W4S3Se4Te (Cm)

The starting structure is that of WSe2 (P6_3/mmc), with 3/8 of the Se replaced by S and 1/8 of the Se replaced by Te in one ordered arrangement.

r2SCAN+D3(BJ): meta-GGA DFT (VASP), gave the structure
PBE0@PBE: hybrid DFT (GPAW), at the r2SCAN+D3(BJ) geometry

Computing times, on virtual CPUs of a shared AMD EPYC server
Method | k-points | One run
r2SCAN+D3(BJ) (VASP) | 7×4×7 | not given
r2SCAN+D3(BJ) (GPAW) | 7×4×7 | 26 min on 8 CPUs
r2SCAN+rVV10 (VASP) | 7×4×7 | not given
PBE0@PBE (GPAW) | 4×3×4 | 21 min on 6 CPUs
One run is the wall time to compute the 12-atom cell from scratch, at fixed geometry with those k-points, plus any analysis of its bands, orbitals and charges, which differs between methods.

The PBE0@PBE k-mesh misses a band edge, which was reached by a step of 0.25 eV along the r2SCAN+D3(BJ) bands. Spin-orbit coupling is left out of the properties listed below, though the crystal holds Te and W. The formation energy's elemental references include the S8 molecule.

The crystal is monoclinic (Cm). Its primitive cell in POSCAR format:
W4S3Se4Te
1.0
3.2766 0 0
0 1.1779 5.5406
-1.6383 -13.3922 0.0015
S Se Te W
3 4 1 4
Direct
0.8119 0.4711 0.6238
0.1845 0.5268 0.369
0.5699 0.914 0.1398
0.0624 0.4078 0.1249
0.9352 0.5912 0.8704
0.3071 0.963 0.6142
0.692 0.0349 0.3841
0.4425 0.0966 0.8849
0.627 0.3039 0.254
0.3702 0.6862 0.7403
0.1274 0.8044 0.2547
0.8699 0.2002 0.7399

Property | Method and value
Band gap (eV) | r2SCAN+D3(BJ) gives 0.99, PBE0@PBE gives 2.01
Formation energy (eV/atom) | r2SCAN+D3(BJ) gives −0.665
Volume per atom (Å³) | r2SCAN+D3(BJ) gives 20.26
Harmonic-mean hole mass (m_e) | r2SCAN+D3(BJ) gives 0.84

In r2SCAN+D3(BJ) the gap is indirect; the valence edge is mainly W d; the conduction edge is mainly W d. The tight-binding model GFN1-xTB disagrees on the volume per atom, giving 18.16 Å³. The machine-learned potential PET-OMAD-S+D3(BJ) disagrees on the volume per atom, giving 18.62 Å³.

At 0 K, the machine-learned potential PET-OMAD-S+D3(BJ) finds no imaginary vibration in a supercell of 24 atoms.